Relaxed structures: Al6NP2As3

In Al6NP2As3, every Al atom was replaced by B, Ga or In. Each began in the structure of Al6NP2As3, and the atoms and the lattice relaxed within its symmetry.

Al6NP2As3 (P3m1), unstable to distortion according to a learned potential, relaxed in SCAN (VASP):
{"group": "P3m1", "cell": {"a": 3.823, "c": 18.733}, "sites": [["Al", "1b", "1/3", "2/3", 0.029], ["Al", "1b", "1/3", "2/3", 0.3187], ["Al", "1b", "1/3", "2/3", 0.6682], ["Al", "1c", "2/3", "1/3", 0.1506], ["Al", "1c", "2/3", "1/3", 0.4885], ["Al", "1c", "2/3", "1/3", 0.8474], ["As", "1b", "1/3", "2/3", 0.7991], ["As", "1c", "2/3", "1/3", 0.6196], ["As", "1c", "2/3", "1/3", 0.9783], ["N", "1b", "1/3", "2/3", 0.1284], ["P", "1b", "1/3", "2/3", 0.4458], ["P", "1c", "2/3", "1/3", 0.2764]]}

Al6NP2As3 (P3m1), unstable to distortion according to a learned potential, relaxed in LDA (CP2K):
{"group": "P3m1", "cell": {"a": 3.795, "c": 18.611}, "sites": [["Al", "1b", "1/3", "2/3", 0.0288], ["Al", "1b", "1/3", "2/3", 0.3187], ["Al", "1b", "1/3", "2/3", 0.6683], ["Al", "1c", "2/3", "1/3", 0.1503], ["Al", "1c", "2/3", "1/3", 0.4886], ["Al", "1c", "2/3", "1/3", 0.8476], ["As", "1b", "1/3", "2/3", 0.7992], ["As", "1c", "2/3", "1/3", 0.6197], ["As", "1c", "2/3", "1/3", 0.9784], ["N", "1b", "1/3", "2/3", 0.1284], ["P", "1b", "1/3", "2/3", 0.4457], ["P", "1c", "2/3", "1/3", 0.2764]]}

In6NP2As3 (P3m1), relaxed in SCAN (VASP):
{"group": "P3m1", "cell": {"a": 4.133, "c": 20.335}, "sites": [["As", "1b", "1/3", "2/3", 0.7972], ["As", "1c", "2/3", "1/3", 0.6196], ["As", "1c", "2/3", "1/3", 0.9743], ["In", "1b", "1/3", "2/3", 0.0234], ["In", "1b", "1/3", "2/3", 0.3216], ["In", "1b", "1/3", "2/3", 0.6681], ["In", "1c", "2/3", "1/3", 0.1535], ["In", "1c", "2/3", "1/3", 0.4899], ["In", "1c", "2/3", "1/3", 0.8455], ["N", "1b", "1/3", "2/3", 0.1298], ["P", "1b", "1/3", "2/3", 0.4474], ["P", "1c", "2/3", "1/3", 0.2796]]}

In6NP2As3 (P3m1), relaxed in LDA (CP2K):
{"group": "P3m1", "cell": {"a": 4.097, "c": 20.22}, "sites": [["As", "1b", "1/3", "2/3", 0.7967], ["As", "1c", "2/3", "1/3", 0.619], ["As", "1c", "2/3", "1/3", 0.9744], ["In", "1b", "1/3", "2/3", 0.0243], ["In", "1b", "1/3", "2/3", 0.3213], ["In", "1b", "1/3", "2/3", 0.6677], ["In", "1c", "2/3", "1/3", 0.1538], ["In", "1c", "2/3", "1/3", 0.4896], ["In", "1c", "2/3", "1/3", 0.8458], ["N", "1b", "1/3", "2/3", 0.1306], ["P", "1b", "1/3", "2/3", 0.4471], ["P", "1c", "2/3", "1/3", 0.2797]]}

Ga6NP2As3 (P3m1), held on the lattice of Al6NP2As3, relaxed in PBEsol (VASP):
{"group": "P3m1", "cell": {"a": 3.827, "c": 18.771}, "sites": [["As", "1b", "1/3", "2/3", 0.7972], ["As", "1c", "2/3", "1/3", 0.6193], ["As", "1c", "2/3", "1/3", 0.9749], ["Ga", "1b", "1/3", "2/3", 0.0256], ["Ga", "1b", "1/3", "2/3", 0.3211], ["Ga", "1b", "1/3", "2/3", 0.6674], ["Ga", "1c", "2/3", "1/3", 0.1539], ["Ga", "1c", "2/3", "1/3", 0.4889], ["Ga", "1c", "2/3", "1/3", 0.8456], ["N", "1b", "1/3", "2/3", 0.129], ["P", "1b", "1/3", "2/3", 0.4472], ["P", "1c", "2/3", "1/3", 0.2799]]}
